Relaxed structures from a DFT study of Al on Zn's site in ZnO (P63mc)

They can include metastable forms and reference structures, such as a clean host or a free molecule. Learned potentials proposed many of the starting structures, and made any amorphous part.

A periodic cell (AlO36Zn35, charge +1), relaxed in r2SCAN:
72
Lattice="9.7064 0 0 4.8532 8.406 0 0 0 10.4233" pbc="T T T"
Al 9.717 1.867 0.007
Zn 9.716 7.476 0.018
O 9.709 1.87 1.797
O 3.233 1.866 1.963
O 6.48 1.865 1.963
O 4.856 4.669 1.969
O 8.094 4.662 1.964
O 11.324 4.664 1.963
O 6.47 7.476 1.964
O 9.708 7.469 1.986
O 12.947 7.478 1.964
Zn 1.627 0.927 2.601
Zn 4.854 0.934 2.612
Zn 8.082 0.927 2.604
Zn 3.24 3.735 2.612
Zn 6.467 3.734 2.611
Zn 9.708 3.745 2.605
Zn 4.854 6.531 2.611
Zn 8.085 6.533 2.613
Zn 11.328 6.534 2.612
O 1.612 0.943 4.563
O 4.861 0.943 4.586
O 8.109 0.944 4.565
O 3.241 3.737 4.586
O 6.485 3.738 4.585
O 9.714 3.725 4.566
O 4.863 6.546 4.585
O 8.095 6.54 4.587
O 11.338 6.537 4.587
Zn 3.239 1.869 5.21
Zn 6.484 1.872 5.211
Zn 9.715 1.872 5.228
Zn 4.865 4.675 5.201
Zn 8.102 4.674 5.212
Zn 11.33 4.67 5.212
Zn 6.482 7.479 5.212
Zn 9.719 7.478 5.203
Zn 12.953 7.479 5.211
O 3.225 1.858 7.2
O 6.483 1.859 7.201
O 9.707 1.865 7.206
O 4.856 4.669 7.181
O 8.102 4.664 7.202
O 11.314 4.662 7.202
O 6.476 7.481 7.201
O 9.709 7.471 7.183
O 12.942 7.481 7.2
Zn 1.616 0.93 7.811
Zn 4.853 0.927 7.803
Zn 8.089 0.93 7.811
Zn 3.241 3.735 7.802
Zn 6.467 3.735 7.803
Zn 9.706 3.73 7.811
Zn 4.854 6.531 7.803
Zn 8.095 6.538 7.805
Zn 11.32 6.537 7.804
O 4.861 0.935 9.79
O 3.24 3.737 9.783
O 6.488 3.733 9.784
O 4.861 6.55 9.784
O 8.097 6.541 9.793
O 11.331 6.542 9.792
O 1.481 1.024 9.852
O 8.244 1.024 9.852
O 9.716 3.564 9.855
Zn 3.253 1.883 10.42
Zn 6.474 1.877 10.42
Zn 4.866 4.675 10.416
Zn 8.089 4.674 10.42
Zn 11.345 4.676 10.419
Zn 6.476 7.467 10.42
Zn 12.954 7.468 10.42

A periodic cell (AlO70Zn69, charge +1), relaxed in r2SCAN:
140
Lattice="9.7064 5.604 -5.2116 3.2355 11.208 5.2116 11.3242 -2.802 5.2116" pbc="T T T"
O 9.705 7.473 -3.422
O 8.1 4.681 -3.249
O 11.315 4.678 -3.247
Zn 6.476 3.74 -2.614
Zn 9.709 3.724 -2.601
Zn 8.084 6.537 -2.615
Zn 11.323 6.532 -2.611
O 8.105 6.548 -0.656
O 11.315 6.547 -0.653
O 9.709 9.329 -0.651
O 1.466 1.02 -0.575
O 6.475 3.742 -0.639
O 9.713 3.736 -0.627
O 12.949 3.738 -0.627
O 16.209 3.74 -0.639
O 14.558 6.534 -0.641
O 12.944 9.343 -0.639
O 11.319 12.145 -0.642
Zn 3.232 1.875 -0.007
Zn 6.464 1.872 -0.014
Zn 9.706 1.868 0.005
Zn 12.944 1.871 0.007
Zn 4.858 4.672 -0.011
Zn 8.095 4.676 -0.007
Zn 11.331 4.676 0
Zn 14.574 4.667 -0.009
Zn 17.799 4.685 -0.008
Zn 6.478 7.474 -0.006
Zn 9.711 7.475 0.018
Zn 12.946 7.476 -0.008
Zn 16.173 7.474 -0.015
Zn 8.096 10.278 0
Zn 11.328 10.279 -0.008
Zn 14.565 10.278 -0.011
Zn 12.941 13.072 -0.016
O 4.845 -0.934 1.974
O 3.215 1.867 1.961
O 6.46 1.867 1.963
O 9.712 1.861 1.993
O 12.932 1.863 1.996
O 16.181 1.87 1.968
O 1.607 4.653 1.961
O 4.849 4.667 1.964
O 8.09 4.671 1.968
O 11.325 4.675 1.974
O 14.565 4.669 1.971
O 17.808 4.675 1.964
O 6.472 7.473 1.968
O 9.705 7.472 1.984
O 12.942 7.473 1.969
O 16.177 7.473 1.967
O 19.415 7.46 1.965
O 8.093 10.273 1.974
O 11.324 10.275 1.969
O 14.562 10.277 1.972
O 17.797 10.269 1.971
O 9.707 13.082 1.97
O 12.941 13.077 1.966
O 16.173 13.081 1.971
Zn 4.843 0.935 2.593
Zn 8.074 0.937 2.585
Zn 11.321 0.93 2.596
Zn 14.569 0.939 2.597
Zn 3.238 3.737 2.599
Zn 6.47 3.737 2.59
Zn 9.705 3.741 2.595
Zn 12.945 3.744 2.598
Zn 16.182 3.738 2.598
Zn 4.853 6.536 2.59
Zn 8.083 6.535 2.606
Zn 11.33 6.543 2.608
Zn 14.56 6.541 2.601
Zn 17.785 6.546 2.611
Zn 21.025 6.542 2.603
Zn 6.474 9.336 2.595
Zn 9.713 9.343 2.608
Zn 12.944 9.343 2.6
Zn 16.177 9.341 2.605
Zn 19.407 9.336 2.606
Zn 8.098 12.141 2.598
Zn 11.326 12.142 2.601
Zn 14.56 12.143 2.605
Zn 17.785 12.136 2.602
Zn 16.171 14.942 2.606
O 9.857 -1.78 4.634
O 11.322 0.758 4.638
O 8.095 0.932 4.567
O 14.552 0.929 4.575
O 6.475 3.735 4.568
O 9.718 3.711 4.577
O 12.93 3.712 4.579
O 16.184 3.736 4.573
O 4.854 6.542 4.568
O 8.085 6.536 4.581
O 11.328 6.537 4.587
O 14.56 6.534 4.584
O 17.798 6.543 4.585
O 3.236 9.347 4.566
O 9.707 9.344 4.587
O 12.946 9.343 4.583
O 16.182 9.34 4.588
O 19.418 9.346 4.584
O 6.455 9.362 4.577
O 8.062 12.144 4.578
O 11.321 12.145 4.584
O 14.561 12.146 4.588
O 17.795 12.143 4.587
O 21.048 12.171 4.573
Al 11.323 -0.936 5.21
Zn 9.696 1.861 5.207
Zn 12.946 1.861 5.205
Zn 8.091 4.664 5.203
Zn 11.322 4.671 5.208
Zn 14.56 4.662 5.197
Zn 6.467 7.477 5.203
Zn 9.702 7.47 5.206
Zn 12.946 7.476 5.209
Zn 16.177 7.472 5.217
Zn 4.842 10.268 5.206
Zn 8.088 10.271 5.208
Zn 11.33 10.276 5.209
Zn 14.565 10.277 5.205
Zn 17.799 10.275 5.219
Zn 21.034 10.291 5.202
Zn 19.412 13.078 5.201
Zn 22.663 13.073 5.202
O 11.32 4.664 7.185
O 14.553 4.661 7.174
O 9.698 7.468 7.186
O 12.939 7.481 7.2
O 16.174 7.48 7.205
O 11.331 10.268 7.2
O 14.559 10.275 7.196
O 17.785 10.268 7.208
Zn 12.937 3.727 7.804
Zn 11.315 6.532 7.799
Zn 14.555 6.523 7.796
Zn 9.697 9.335 7.8
Zn 12.944 9.341 7.8
Zn 16.171 9.339 7.807

A periodic cell (AlO36Zn35, charge +1), relaxed in HSE06:
72
Lattice="9.7064 0 0 4.8532 8.406 0 0 0 10.4233" pbc="T T T"
Zn 3.249 1.884 0.001
Zn 6.472 1.885 0.001
Zn 8.082 4.672 0.001
Zn 11.348 4.672 0.001
Zn 6.472 7.462 0
Zn 9.714 7.475 0.012
Zn 12.958 7.459 0.001
O 9.71 1.865 1.786
O 3.233 1.867 1.967
O 6.48 1.867 1.967
O 4.857 4.67 1.97
O 8.096 4.665 1.967
O 11.325 4.664 1.968
O 6.473 7.476 1.966
O 9.711 7.472 1.982
O 12.949 7.476 1.968
Zn 1.629 0.928 2.595
Zn 4.856 0.934 2.611
Zn 8.083 0.928 2.597
Zn 3.242 3.737 2.611
Zn 6.471 3.737 2.61
Zn 9.709 3.743 2.594
Zn 4.857 6.532 2.611
Zn 8.091 6.536 2.61
Zn 11.329 6.535 2.611
O 1.615 0.942 4.559
O 4.861 0.941 4.588
O 8.106 0.942 4.561
O 3.237 3.735 4.587
O 6.483 3.735 4.587
O 9.714 3.726 4.558
O 4.861 6.546 4.587
O 8.091 6.537 4.588
O 11.335 6.538 4.588
Zn 3.239 1.869 5.21
Zn 6.482 1.869 5.211
Zn 9.714 1.87 5.213
Zn 4.861 4.673 5.199
Zn 8.101 4.67 5.21
Zn 11.328 4.67 5.21
Zn 6.479 7.479 5.21
Zn 9.714 7.475 5.201
Zn 12.95 7.479 5.211
O 3.227 1.858 7.203
O 6.486 1.859 7.204
O 9.71 1.866 7.192
O 4.857 4.668 7.181
O 8.106 4.663 7.203
O 11.314 4.663 7.203
O 6.476 7.486 7.203
O 9.71 7.471 7.185
O 12.944 7.486 7.204
Zn 1.614 0.937 7.812
Zn 4.856 0.928 7.805
Zn 8.099 0.937 7.812
Zn 3.242 3.737 7.804
Zn 6.47 3.737 7.805
Zn 9.71 3.726 7.81
Zn 4.856 6.532 7.804
Zn 8.096 6.539 7.805
Zn 11.323 6.539 7.805
O 4.861 0.939 9.797
O 3.238 3.735 9.786
O 6.483 3.737 9.787
O 4.862 6.546 9.787
O 8.095 6.538 9.796
O 11.333 6.539 9.796
O 1.478 1.02 9.859
O 8.238 1.016 9.859
O 9.715 3.575 9.855
Al 9.71 1.874 10.417
Zn 4.861 4.673 10.417

A periodic cell (AlO36Zn35, net moment 1 μB), relaxed in HSE06:
72
Lattice="9.7064 0 0 4.8532 8.406 0 0 0 10.4233" pbc="T T T"
Zn 3.248 1.882 0
Zn 6.471 1.882 0
Al 9.716 1.865 0
Zn 8.085 4.673 -0.001
Zn 11.342 4.67 -0.001
Zn 6.473 7.463 -0.001
Zn 9.715 7.475 0.012
Zn 12.956 7.464 0
O 9.71 1.87 1.788
O 3.235 1.869 1.967
O 6.482 1.869 1.966
O 4.858 4.67 1.971
O 8.096 4.665 1.966
O 11.326 4.665 1.967
O 6.473 7.477 1.966
O 9.712 7.473 1.983
O 12.95 7.477 1.967
Zn 1.629 0.929 2.593
Zn 4.857 0.935 2.61
Zn 8.084 0.928 2.597
Zn 3.242 3.737 2.61
Zn 6.471 3.737 2.61
Zn 9.71 3.745 2.596
Zn 4.857 6.533 2.61
Zn 8.091 6.536 2.609
Zn 11.329 6.536 2.609
O 1.612 0.942 4.558
O 4.859 0.94 4.587
O 8.106 0.941 4.56
O 3.237 3.735 4.587
O 6.481 3.735 4.586
O 9.712 3.724 4.56
O 4.859 6.544 4.586
O 8.091 6.537 4.586
O 11.335 6.537 4.586
Zn 3.238 1.868 5.21
Zn 6.482 1.869 5.211
Zn 9.714 1.87 5.218
Zn 4.86 4.672 5.202
Zn 8.099 4.67 5.211
Zn 11.328 4.67 5.211
Zn 6.478 7.479 5.21
Zn 9.714 7.474 5.202
Zn 12.95 7.478 5.211
O 3.229 1.859 7.201
O 6.487 1.86 7.202
O 9.711 1.868 7.198
O 4.857 4.669 7.183
O 8.106 4.664 7.202
O 11.316 4.664 7.202
O 6.477 7.485 7.201
O 9.711 7.472 7.184
O 12.945 7.485 7.202
Zn 1.617 0.935 7.812
Zn 4.857 0.928 7.806
Zn 8.097 0.935 7.813
Zn 3.242 3.736 7.805
Zn 6.471 3.737 7.805
Zn 9.71 3.729 7.812
Zn 4.857 6.533 7.805
Zn 8.097 6.539 7.806
Zn 11.324 6.539 7.806
O 4.858 0.938 9.796
O 3.236 3.735 9.787
O 6.484 3.735 9.787
O 4.86 6.546 9.787
O 8.094 6.54 9.795
O 11.332 6.538 9.796
O 1.476 1.021 9.854
O 8.244 1.023 9.858
O 9.711 3.56 9.858
Zn 4.861 4.673 10.417

A periodic cell (AlO36Zn35, charge +1), relaxed in DD-RSH-CAM:
72
Lattice="9.7064 0 0 4.8532 8.406 0 0 0 10.4233" pbc="T T T"
Zn 3.246 1.887 0.001
Zn 6.476 1.889 0.002
Zn 8.08 4.667 0.002
Zn 11.349 4.667 0.003
Zn 6.468 7.462 0.001
Zn 9.714 7.475 0.01
Zn 12.962 7.46 0.002
O 9.71 1.864 1.773
O 3.233 1.867 1.968
O 6.479 1.867 1.968
O 4.857 4.67 1.972
O 8.095 4.666 1.968
O 11.326 4.665 1.969
O 6.473 7.475 1.967
O 9.711 7.472 1.981
O 12.948 7.475 1.969
Zn 1.629 0.928 2.589
Zn 4.856 0.934 2.611
Zn 8.082 0.927 2.591
Zn 3.243 3.737 2.61
Zn 6.471 3.737 2.61
Zn 9.709 3.743 2.587
Zn 4.857 6.533 2.61
Zn 8.092 6.537 2.61
Zn 11.328 6.536 2.611
O 1.615 0.943 4.557
O 4.861 0.94 4.59
O 8.106 0.941 4.558
O 3.237 3.735 4.589
O 6.482 3.735 4.589
O 9.715 3.726 4.554
O 4.86 6.546 4.589
O 8.091 6.537 4.589
O 11.335 6.538 4.59
Zn 3.239 1.869 5.209
Zn 6.483 1.869 5.209
Zn 9.714 1.87 5.206
Zn 4.86 4.672 5.199
Zn 8.101 4.669 5.208
Zn 11.328 4.67 5.208
Zn 6.478 7.48 5.208
Zn 9.713 7.474 5.202
Zn 12.95 7.479 5.209
O 3.226 1.857 7.205
O 6.487 1.857 7.205
O 9.71 1.866 7.185
O 4.857 4.668 7.183
O 8.107 4.662 7.204
O 11.313 4.663 7.204
O 6.476 7.488 7.205
O 9.71 7.471 7.188
O 12.944 7.487 7.206
Zn 1.609 0.94 7.812
Zn 4.856 0.929 7.807
Zn 8.104 0.94 7.811
Zn 3.241 3.736 7.804
Zn 6.471 3.737 7.805
Zn 9.71 3.721 7.809
Zn 4.857 6.533 7.805
Zn 8.095 6.539 7.806
Zn 11.324 6.539 7.806
O 4.861 0.941 9.801
O 3.239 3.735 9.788
O 6.482 3.738 9.788
O 4.862 6.545 9.789
O 8.094 6.537 9.8
O 11.335 6.538 9.8
O 1.468 1.025 9.864
O 8.249 1.021 9.864
O 9.715 3.566 9.86
Al 9.71 1.875 10.415
Zn 4.86 4.673 10.417

A periodic cell (AlO36Zn35, net moment 1 μB), relaxed in DD-RSH-CAM:
72
Lattice="9.7064 0 0 4.8532 8.406 0 0 0 10.4233" pbc="T T T"
Zn 3.243 1.883 0.001
Zn 6.473 1.883 0
Al 9.717 1.865 0
Zn 8.083 4.668 0
Zn 11.341 4.665 0
Zn 6.468 7.464 0
Zn 9.713 7.474 0.01
Zn 12.958 7.466 0
O 9.709 1.87 1.776
O 3.237 1.87 1.968
O 6.482 1.87 1.967
O 4.859 4.671 1.973
O 8.096 4.666 1.967
O 11.328 4.666 1.967
O 6.474 7.476 1.967
O 9.713 7.473 1.983
O 12.95 7.477 1.967
Zn 1.63 0.93 2.587
Zn 4.858 0.936 2.609
Zn 8.083 0.929 2.591
Zn 3.243 3.738 2.61
Zn 6.472 3.738 2.61
Zn 9.711 3.746 2.59
Zn 4.858 6.534 2.61
Zn 8.093 6.537 2.609
Zn 11.33 6.537 2.609
O 1.611 0.941 4.555
O 4.859 0.939 4.588
O 8.105 0.941 4.558
O 3.237 3.734 4.588
O 6.48 3.735 4.588
O 9.711 3.724 4.557
O 4.859 6.543 4.588
O 8.09 6.536 4.588
O 11.333 6.536 4.588
Zn 3.237 1.867 5.208
Zn 6.481 1.868 5.209
Zn 9.713 1.869 5.212
Zn 4.859 4.671 5.203
Zn 8.098 4.669 5.209
Zn 11.326 4.668 5.209
Zn 6.477 7.478 5.209
Zn 9.713 7.473 5.203
Zn 12.949 7.478 5.209
O 3.228 1.86 7.202
O 6.489 1.86 7.204
O 9.711 1.869 7.192
O 4.858 4.67 7.186
O 8.108 4.664 7.203
O 11.316 4.664 7.203
O 6.478 7.487 7.203
O 9.712 7.473 7.186
O 12.946 7.487 7.204
Zn 1.613 0.939 7.81
Zn 4.858 0.93 7.807
Zn 8.103 0.939 7.812
Zn 3.242 3.737 7.806
Zn 6.473 3.737 7.806
Zn 9.711 3.726 7.811
Zn 4.858 6.535 7.806
Zn 8.097 6.54 7.807
Zn 11.325 6.54 7.808
O 4.857 0.939 9.799
O 3.236 3.735 9.789
O 6.482 3.734 9.789
O 4.859 6.545 9.789
O 8.092 6.538 9.799
O 11.333 6.536 9.8
O 1.466 1.025 9.858
O 8.255 1.03 9.862
O 9.709 3.548 9.862
Zn 4.86 4.671 10.417
